Relaxed structures: SrHg

Films of SrHg with (110) faces were cut to different thicknesses. Each has the bulk's composition, and bare surfaces. The in-plane lattice was held at the bulk's, and all atoms relaxed.

SrHg (Pm-3m), relaxed in PBE (Quantum ESPRESSO):
{"group": "Pm-3m", "cell": {"a": 4.005}, "sites": [["Hg", "1b", 0.5, 0.5, 0.5], ["Sr", "1a", 0, 0, 0]]}

The (110) surface of SrHg (Pm-3m), 5.7 Å film, relaxed in PBE (Quantum ESPRESSO):
4
Lattice="4.0049 0 0 0 5.6638 0 0 0 15.8417" pbc="T T F"
Sr 0 2.832 6.481
Hg 2.002 0 6.713
Hg 2.002 2.832 9.129
Sr 0 0 9.361

The (110) surface of SrHg (Pm-3m), 8.5 Å film, relaxed in PBE (Quantum ESPRESSO):
6
Lattice="4.0049 0 0 0 5.6638 0 0 0 18.6834" pbc="T T F"
Sr 0 2.832 6.515
Hg 2.002 0 6.638
Sr 0 0 9.342
Hg 2.002 2.832 9.342
Hg 2.002 0 12.045
Sr 0 2.832 12.168

The (110) surface of SrHg (Pm-3m), 11.4 Å film, relaxed in PBE (Quantum ESPRESSO):
8
Lattice="4.0049 0 0 0 5.6638 0 0 0 21.5251" pbc="T T F"
Sr 0 2.832 6.493
Hg 2.002 0 6.667
Hg 2.002 2.832 9.249
Sr 0 0 9.383
Sr 0 2.832 12.142
Hg 2.002 0 12.276
Hg 2.002 2.832 14.858
Sr 0 0 15.032

The (110) surface of SrHg (Pm-3m), 14.2 Å film, relaxed in PBE (Quantum ESPRESSO):
10
Lattice="4.0049 0 0 0 5.6638 0 0 0 24.3668" pbc="T T F"
Sr 0 2.832 6.511
Hg 2.002 0 6.658
Hg 2.002 2.832 9.303
Sr 0 0 9.384
Hg 2.002 0 12.183
Sr 0 2.832 12.183
Sr 0 0 14.983
Hg 2.002 2.832 15.063
Hg 2.002 0 17.708
Sr 0 2.832 17.856
